Relaxed structures: Cd2Pb2AsP2Sb

In Cd2Pb2AsP2Sb, every Cd atom was replaced by Zn or Hg. Each began in the structure of Cd2Pb2AsP2Sb, and the atoms and the lattice relaxed within its symmetry.

Cd2Pb2AsP2Sb (C2), relaxed in r2SCAN+rVV10 (our DFT code):
{"group": "C2", "cell": {"a": 13.845, "b": 6.113, "c": 6.225, "beta": 116.48}, "sites": [["As", "2b", 0, 0.2141, 0.5], ["Cd", "4c", 0.1427, 0.9995, 0.8786], ["P", "4c", 0.25, 0.7347, 0.7473], ["Pb", "4c", 0.1268, 0.4769, 0.3847], ["Sb", "2a", 0, 0.7652, 0]]}

Cd2Pb2AsP2Sb (C2), relaxed in SCAN+rVV10 (VASP):
{"group": "C2", "cell": {"a": 13.82, "b": 6.096, "c": 6.201, "beta": 116.44}, "sites": [["As", "2b", 0, 0.2155, 0.5], ["Cd", "4c", 0.1411, 0.9974, 0.8768], ["P", "4c", 0.2496, 0.2343, 0.2517], ["Pb", "4c", 0.1268, 0.4783, 0.3839], ["Sb", "2a", 0, 0.7663, 0]]}

Cd2Pb2AsP2Sb (C2), relaxed in HSE03 (our DFT code):
{"group": "C2", "cell": {"a": 13.894, "b": 6.16, "c": 6.26, "beta": 116.47}, "sites": [["As", "2b", 0, 0.2182, 0.5], ["Cd", "4c", 0.1415, 0.999, 0.8783], ["P", "4c", 0.25, 0.7351, 0.7455], ["Pb", "4c", 0.1277, 0.4774, 0.3858], ["Sb", "2a", 0, 0.7603, 0]]}

Cd2Pb2AsP2Sb (C2), relaxed in HSE06 (our DFT code):
{"group": "C2", "cell": {"a": 13.865, "b": 6.152, "c": 6.251, "beta": 116.48}, "sites": [["As", "2b", 0, 0.2188, 0.5], ["Cd", "4c", 0.1414, 0.999, 0.8783], ["P", "4c", 0.25, 0.7351, 0.7451], ["Pb", "4c", 0.1278, 0.4775, 0.3858], ["Sb", "2a", 0, 0.7596, 0]]}

Cd2Pb2AsP2Sb (C2), relaxed in LDA (SIESTA):
{"group": "C2", "cell": {"a": 13.81, "b": 6.05, "c": 6.149, "beta": 116.35}, "sites": [["As", "2b", 0, 0.209, 0.5], ["Cd", "4c", 0.143, 0.9989, 0.879], ["P", "4c", 0.2499, 0.735, 0.7521], ["Pb", "4c", 0.1267, 0.4769, 0.384], ["Sb", "2a", 0, 0.7711, 0]]}

Zn2Pb2AsP2Sb (C2), relaxed in PBEsol (our DFT code):
{"group": "C2", "cell": {"a": 13.396, "b": 5.887, "c": 5.912, "beta": 115.96}, "sites": [["As", "2b", 0, 0.8161, 0.5], ["P", "4c", 0.2496, 0.2639, 0.7216], ["Pb", "4c", 0.1264, 0.5243, 0.8693], ["Sb", "2a", 0, 0.2039, 0], ["Zn", "4c", 0.143, 0.001, 0.4083]]}

Zn2Pb2AsP2Sb (C2), relaxed in r2SCAN+rVV10 (our DFT code):
{"group": "C2", "cell": {"a": 13.381, "b": 5.902, "c": 5.926, "beta": 116.08}, "sites": [["As", "2b", 0, 0.8124, 0.5], ["P", "4c", 0.2496, 0.2633, 0.722], ["Pb", "4c", 0.1269, 0.5244, 0.8691], ["Sb", "2a", 0, 0.2087, 0], ["Zn", "4c", 0.1418, 0.001, 0.4064]]}

Zn2Pb2AsP2Sb (C2), relaxed in HSE03 (our DFT code):
{"group": "C2", "cell": {"a": 13.494, "b": 5.946, "c": 5.978, "beta": 116.21}, "sites": [["As", "2b", 0, 0.8068, 0.5], ["P", "4c", 0.2497, 0.2639, 0.7278], ["Pb", "4c", 0.1272, 0.5237, 0.8698], ["Sb", "2a", 0, 0.2138, 0], ["Zn", "4c", 0.1416, 0.0013, 0.4061]]}

Zn2Pb2AsP2Sb (C2), relaxed in HSE06 (our DFT code):
{"group": "C2", "cell": {"a": 13.465, "b": 5.936, "c": 5.972, "beta": 116.24}, "sites": [["As", "2b", 0, 0.8062, 0.5], ["P", "4c", 0.2498, 0.2638, 0.7284], ["Pb", "4c", 0.1272, 0.5236, 0.8696], ["Sb", "2a", 0, 0.2145, 0], ["Zn", "4c", 0.1415, 0.0014, 0.4057]]}

Zn2Pb2AsP2Sb (C2), relaxed in LDA (SIESTA):
{"group": "C2", "cell": {"a": 13.368, "b": 5.854, "c": 5.883, "beta": 115.86}, "sites": [["As", "2b", 0, 0.8175, 0.5], ["P", "4c", 0.2496, 0.2644, 0.722], ["Pb", "4c", 0.1258, 0.5241, 0.8693], ["Sb", "2a", 0, 0.2019, 0], ["Zn", "4c", 0.1442, 0.001, 0.4104]]}

Hg2Pb2AsP2Sb (C2), relaxed in PBEsol (our DFT code) (doubtful: two programs disagree under PBEsol):
{"group": "C2", "cell": {"a": 13.896, "b": 6.111, "c": 6.177, "beta": 116.33}, "sites": [["As", "2b", 0, 0.2079, 0.5], ["Hg", "4c", 0.1452, 0.9984, 0.8819], ["P", "4c", 0.2499, 0.7356, 0.7526], ["Pb", "4c", 0.1262, 0.4769, 0.3841], ["Sb", "2a", 0, 0.7721, 0]]}

Hg2Pb2AsP2Sb (C2), relaxed in r2SCAN+rVV10 (our DFT code):
{"group": "C2", "cell": {"a": 13.879, "b": 6.118, "c": 6.196, "beta": 116.41}, "sites": [["As", "2b", 0, 0.2099, 0.5], ["Hg", "4c", 0.1458, 0.9985, 0.883], ["P", "4c", 0.2498, 0.7357, 0.7494], ["Pb", "4c", 0.1256, 0.4768, 0.3837], ["Sb", "2a", 0, 0.7698, 0]]}

Hg2Pb2AsP2Sb (C2), relaxed in SCAN+rVV10 (VASP):
{"group": "C2", "cell": {"a": 13.831, "b": 6.095, "c": 6.153, "beta": 116.36}, "sites": [["As", "2b", 0, 0.2089, 0.5], ["Hg", "4c", 0.1427, 0.9969, 0.8822], ["P", "4c", 0.2497, 0.7367, 0.7539], ["Pb", "4c", 0.1263, 0.4775, 0.3845], ["Sb", "2a", 0, 0.7703, 0]]}

Hg2Pb2AsP2Sb (C2), relaxed in HSE03 (our DFT code):
{"group": "C2", "cell": {"a": 13.928, "b": 6.162, "c": 6.226, "beta": 116.37}, "sites": [["As", "2b", 0, 0.2152, 0.5], ["Hg", "4c", 0.1433, 0.9978, 0.8811], ["P", "4c", 0.25, 0.7358, 0.7492], ["Pb", "4c", 0.1271, 0.4775, 0.3854], ["Sb", "2a", 0, 0.7641, 0]]}

Hg2Pb2AsP2Sb (C2), relaxed in HSE06 (our DFT code):
{"group": "C2", "cell": {"a": 13.894, "b": 6.153, "c": 6.216, "beta": 116.38}, "sites": [["As", "2b", 0, 0.2158, 0.5], ["Hg", "4c", 0.1431, 0.9978, 0.8811], ["P", "4c", 0.25, 0.7359, 0.7488], ["Pb", "4c", 0.1272, 0.4775, 0.3855], ["Sb", "2a", 0, 0.7633, 0]]}

Hg2Pb2AsP2Sb (C2), relaxed in LDA (SIESTA):
{"group": "C2", "cell": {"a": 13.856, "b": 6.067, "c": 6.137, "beta": 116.25}, "sites": [["As", "2b", 0, 0.2054, 0.5], ["Hg", "4c", 0.1446, 0.999, 0.8844], ["P", "4c", 0.2494, 0.7376, 0.7534], ["Pb", "4c", 0.1265, 0.4764, 0.3857], ["Sb", "2a", 0, 0.7703, 0]]}

Hg2Pb2AsP2Sb (C2), held on the lattice of Cd2Pb2AsP2Sb, relaxed in r2SCAN (our DFT code):
{"group": "C2", "cell": {"a": 13.914, "b": 6.153, "c": 6.253, "beta": 116.46}, "sites": [["As", "2b", 0, 0.2111, 0.5], ["Hg", "4c", 0.145, 0.9987, 0.883], ["P", "4c", 0.2498, 0.7359, 0.75], ["Pb", "4c", 0.1262, 0.477, 0.3848], ["Sb", "2a", 0, 0.7673, 0]]}

Hg2Pb2AsP2Sb (C2), held on the lattice of Cd2Pb2AsP2Sb, relaxed in PBEsol (our DFT code):
{"group": "C2", "cell": {"a": 13.855, "b": 6.092, "c": 6.203, "beta": 116.41}, "sites": [["As", "2b", 0, 0.2069, 0.5], ["Hg", "4c", 0.1455, 0.9988, 0.8825], ["P", "4c", 0.2499, 0.7356, 0.7521], ["Pb", "4c", 0.126, 0.477, 0.3842], ["Sb", "2a", 0, 0.772, 0]]}

Hg2Pb2AsP2Sb (C2), held on the lattice of Cd2Pb2AsP2Sb, relaxed in r2SCAN+rVV10 (our DFT code):
{"group": "C2", "cell": {"a": 13.845, "b": 6.113, "c": 6.225, "beta": 116.47}, "sites": [["As", "2b", 0, 0.209, 0.5], ["Hg", "4c", 0.1459, 0.9991, 0.8838], ["P", "4c", 0.2497, 0.7359, 0.7491], ["Pb", "4c", 0.1255, 0.4768, 0.3841], ["Sb", "2a", 0, 0.7691, 0]]}

Hg2Pb2AsP2Sb (C2), held on the lattice of Cd2Pb2AsP2Sb, relaxed in HSE03 (our DFT code):
{"group": "C2", "cell": {"a": 13.897, "b": 6.16, "c": 6.26, "beta": 116.48}, "sites": [["As", "2b", 0, 0.2146, 0.5], ["Hg", "4c", 0.1435, 0.9981, 0.8817], ["P", "4c", 0.25, 0.736, 0.7488], ["Pb", "4c", 0.127, 0.4776, 0.3856], ["Sb", "2a", 0, 0.7637, 0]]}

Hg2Pb2AsP2Sb (C2), held on the lattice of Cd2Pb2AsP2Sb, relaxed in HSE06 (our DFT code):
{"group": "C2", "cell": {"a": 13.869, "b": 6.151, "c": 6.251, "beta": 116.49}, "sites": [["As", "2b", 0, 0.2152, 0.5], ["Hg", "4c", 0.1433, 0.9981, 0.8817], ["P", "4c", 0.2499, 0.736, 0.7484], ["Pb", "4c", 0.127, 0.4776, 0.3856], ["Sb", "2a", 0, 0.7629, 0]]}

Hg2Pb2AsP2Sb (C2), held on the lattice of Cd2Pb2AsP2Sb, relaxed in LDA (SIESTA):
{"group": "C2", "cell": {"a": 13.81, "b": 6.05, "c": 6.15, "beta": 116.36}, "sites": [["As", "2b", 0, 0.2044, 0.5], ["Hg", "4c", 0.1451, 0.9993, 0.8853], ["P", "4c", 0.2493, 0.7377, 0.7527], ["Pb", "4c", 0.1261, 0.4763, 0.3855], ["Sb", "2a", 0, 0.7706, 0]]}
